Relaxed structures: WRuNi2

In WRuNi2, every Ni atom was replaced by Al or Ir. Each began in the structure of WRuNi2, and the atoms and the lattice relaxed within its symmetry.

WRuNi2 (P4/mmm), relaxed in LDA (GPAW):
{"group": "P4/mmm", "cell": {"a": 3.596, "c": 3.726}, "sites": [["Ni", "2e", 0, 0.5, 0.5], ["Ru", "1c", 0.5, 0.5, 0], ["W", "1a", 0, 0, 0]]}

WRuNi2 (P4/mmm), relaxed in vdW-DF-cx (SIESTA):
{"group": "P4/mmm", "cell": {"a": 3.642, "c": 3.761}, "sites": [["Ni", "2e", 0, 0.5, 0.5], ["Ru", "1c", 0.5, 0.5, 0], ["W", "1a", 0, 0, 0]]}

WRuIr2 (P4/mmm), relaxed in PBEsol (our DFT code):
{"group": "P4/mmm", "cell": {"a": 3.826, "c": 3.87}, "sites": [["Ir", "2e", 0, 0.5, 0.5], ["Ru", "1c", 0.5, 0.5, 0], ["W", "1a", 0, 0, 0]]}

WRuIr2 (P4/mmm), relaxed in LDA (GPAW):
{"group": "P4/mmm", "cell": {"a": 3.799, "c": 3.843}, "sites": [["Ir", "2e", 0, 0.5, 0.5], ["Ru", "1c", 0.5, 0.5, 0], ["W", "1a", 0, 0, 0]]}

WRuIr2 (P4/mmm), relaxed in MS-B86bl (VASP):
{"group": "P4/mmm", "cell": {"a": 3.828, "c": 3.872}, "sites": [["Ir", "2e", 0, 0.5, 0.5], ["Ru", "1c", 0.5, 0.5, 0], ["W", "1a", 0, 0, 0]]}

WRuIr2 (P4/mmm), relaxed in vdW-DF-cx (SIESTA):
{"group": "P4/mmm", "cell": {"a": 3.84, "c": 3.877}, "sites": [["Ir", "2e", 0, 0.5, 0.5], ["Ru", "1c", 0.5, 0.5, 0], ["W", "1a", 0, 0, 0]]}

WRuIr2 (P4/mmm), held on the lattice of WRuNi2, relaxed in r2SCAN (our DFT code):
{"group": "P4/mmm", "cell": {"a": 3.634, "c": 3.782}, "sites": [["Ir", "2e", 0, 0.5, 0.5], ["Ru", "1c", 0.5, 0.5, 0], ["W", "1a", 0, 0, 0]]}

WRuIr2 (P4/mmm), held on the lattice of WRuNi2, relaxed in PBEsol (our DFT code):
{"group": "P4/mmm", "cell": {"a": 3.625, "c": 3.765}, "sites": [["Ir", "2e", 0, 0.5, 0.5], ["Ru", "1c", 0.5, 0.5, 0], ["W", "1a", 0, 0, 0]]}

WRuIr2 (P4/mmm), held on the lattice of WRuNi2, relaxed in LDA (GPAW):
{"group": "P4/mmm", "cell": {"a": 3.596, "c": 3.726}, "sites": [["Ir", "2e", 0, 0.5, 0.5], ["Ru", "1c", 0.5, 0.5, 0], ["W", "1a", 0, 0, 0]]}

WRuIr2 (P4/mmm), held on the lattice of WRuNi2, relaxed in MS-B86bl (VASP):
{"group": "P4/mmm", "cell": {"a": 3.64, "c": 3.763}, "sites": [["Ir", "2e", 0, 0.5, 0.5], ["Ru", "1c", 0.5, 0.5, 0], ["W", "1a", 0, 0, 0]]}

WRuIr2 (P4/mmm), held on the lattice of WRuNi2, relaxed in vdW-DF-cx (SIESTA):
{"group": "P4/mmm", "cell": {"a": 3.642, "c": 3.761}, "sites": [["Ir", "2e", 0, 0.5, 0.5], ["Ru", "1c", 0.5, 0.5, 0], ["W", "1a", 0, 0, 0]]}
